Relaxed structures: Ca4PtAu

Films of Ca4PtAu with (001) faces were cut to different thicknesses. Each has the bulk's composition, and bare surfaces. Indices refer to the conventional cell of the ordered crystal (C2/c). The in-plane lattice was held at the bulk's, and all atoms relaxed.

Ca4PtAu (C2/c), relaxed in PBEsol:
{"group": "C2/c", "cell": {"a": 9.249, "b": 13.361, "c": 6.562, "beta": 123.81}, "sites": [["Au", "4e", 0, 0.3638, 0.25], ["Ca", "8f", 0.1217, 0.175, 0.5899], ["Ca", "8f", 0.202, 0.4406, 0.7686], ["Pt", "4e", 0, 0.0033, 0.75]]}

The (001) surface of Ca4PtAu (C2/c), 5.5 Å film, relaxed in r2SCAN:
12
Lattice="8.2064 0.0081 0 -2.882 7.6836 0 0 0 17.4712" pbc="T T F"
Ca 1.967 3.493 6.908
Ca -1.464 5.391 7.03
Ca 7.589 0.535 7.308
Au 2.441 0.582 7.417
Pt 4.076 5.363 7.809
Ca 4.755 2.648 8.737
Ca 1.69 6.663 8.734
Pt 2.368 3.947 9.663
Au 6.886 1.045 10.054
Ca 1.738 1.092 10.163
Ca -0.298 3.911 10.441
Ca 4.478 5.817 10.563

The (001) surface of Ca4PtAu (C2/c), 5.5 Å film, relaxed in PBEsol:
12
Lattice="8.1251 0 0 -2.861 7.6048 0 0 0 17.4712" pbc="T T F"
Ca 1.938 3.482 6.913
Ca -1.436 5.359 7.067
Ca 7.519 0.529 7.318
Au 2.433 0.595 7.431
Pt 4.041 5.315 7.831
Ca 4.698 2.604 8.7
Ca 1.674 6.601 8.771
Pt 2.331 3.89 9.64
Au 6.8 1.006 10.041
Ca 1.713 1.071 10.153
Ca -0.317 3.846 10.404
Ca 4.434 5.723 10.558

The (001) surface of Ca4PtAu (C2/c), 8.2 Å film, relaxed in r2SCAN:
18
Lattice="8.2064 0.0081 0 -2.882 7.6836 0 0 0 20.1971" pbc="T T F"
Ca -1.495 5.468 6.901
Ca 7.46 0.501 7.165
Ca 1.755 3.579 7.195
Au 2.484 0.598 7.325
Pt 3.977 5.386 7.682
Ca 4.779 2.694 8.358
Ca 1.688 6.67 9.186
Ca 1.604 1.149 9.965
Au 6.706 1.121 10.099
Pt 2.631 3.942 10.099
Ca 4.884 5.886 10.233
Ca -0.254 3.863 11.011
Ca 4.555 2.37 11.839
Pt 1.753 2.174 12.515
Au 5.708 5.257 12.873
Ca 7.551 0.633 13.033
Ca 2.662 4.889 13.002
Ca -0.25 7.266 13.296

The (001) surface of Ca4PtAu (C2/c), 8.2 Å film, relaxed in PBEsol:
18
Lattice="8.1251 0 0 -2.861 7.6048 0 0 0 20.1971" pbc="T T F"
Ca -1.497 5.404 6.969
Ca 7.377 0.475 7.195
Ca 1.709 3.533 7.24
Au 2.469 0.577 7.333
Pt 3.908 5.315 7.735
Ca 4.715 2.64 8.368
Ca 1.666 6.602 9.21
Ca 1.595 1.117 9.954
Au 6.644 1.098 10.099
Pt 2.606 3.894 10.099
Ca 4.849 5.818 10.243
Ca -0.26 3.82 10.987
Ca 4.522 2.361 11.829
Pt 1.735 2.175 12.462
Au 5.662 5.189 12.864
Ca 7.486 0.632 13.002
Ca 2.628 4.861 12.957
Ca -0.253 7.202 13.228

The (001) surface of Ca4PtAu (C2/c), 10.9 Å film, relaxed in r2SCAN:
24
Lattice="8.2064 0.0081 0 -2.882 7.6836 0 0 0 22.923" pbc="T T F"
Ca -1.42 5.382 6.759
Ca 7.608 0.493 7.232
Ca 1.849 3.46 7.174
Au 2.491 0.507 7.488
Pt 4.072 5.33 7.525
Ca 4.813 2.628 8.423
Ca 1.776 6.581 8.993
Pt 2.659 3.889 10.042
Au 6.698 1.03 10.094
Ca 4.981 5.815 10.068
Ca 1.803 1.069 10.235
Ca -0.224 3.783 10.785
Ca 4.567 2.491 12.138
Ca 2.54 5.205 12.688
Au 5.851 5.252 12.829
Ca 7.568 0.467 12.855
Pt 1.684 2.384 12.881
Ca -0.315 7.376 13.93
Ca -0.471 3.646 14.5
Pt 0.27 0.944 15.398
Au 1.852 5.767 15.435
Ca 2.493 2.814 15.749
Ca 4.941 5.788 15.691
Ca 5.763 0.892 16.164

The (001) surface of Ca4PtAu (C2/c), 10.9 Å film, relaxed in PBEsol:
24
Lattice="8.1251 0 0 -2.861 7.6048 0 0 0 22.923" pbc="T T F"
Ca -1.441 5.297 6.826
Ca 7.499 0.442 7.27
Ca 1.774 3.39 7.266
Au 2.441 0.463 7.523
Pt 3.986 5.233 7.579
Ca 4.732 2.56 8.448
Ca 1.737 6.486 9.03
Au 6.618 0.994 10.105
Pt 2.62 3.807 10.095
Ca 4.92 5.726 10.081
Ca 1.768 1.013 10.251
Ca -0.24 3.735 10.799
Ca 4.534 2.468 12.124
Ca 2.526 5.19 12.672
Ca 7.499 0.477 12.842
Pt 1.674 2.395 12.828
Au 5.801 5.209 12.818
Ca -0.304 7.321 13.893
Ca -0.439 3.643 14.475
Pt 0.308 0.97 15.344
Au 1.853 5.74 15.4
Ca 2.519 2.813 15.658
Ca 4.92 5.761 15.653
Ca 5.735 0.906 16.097
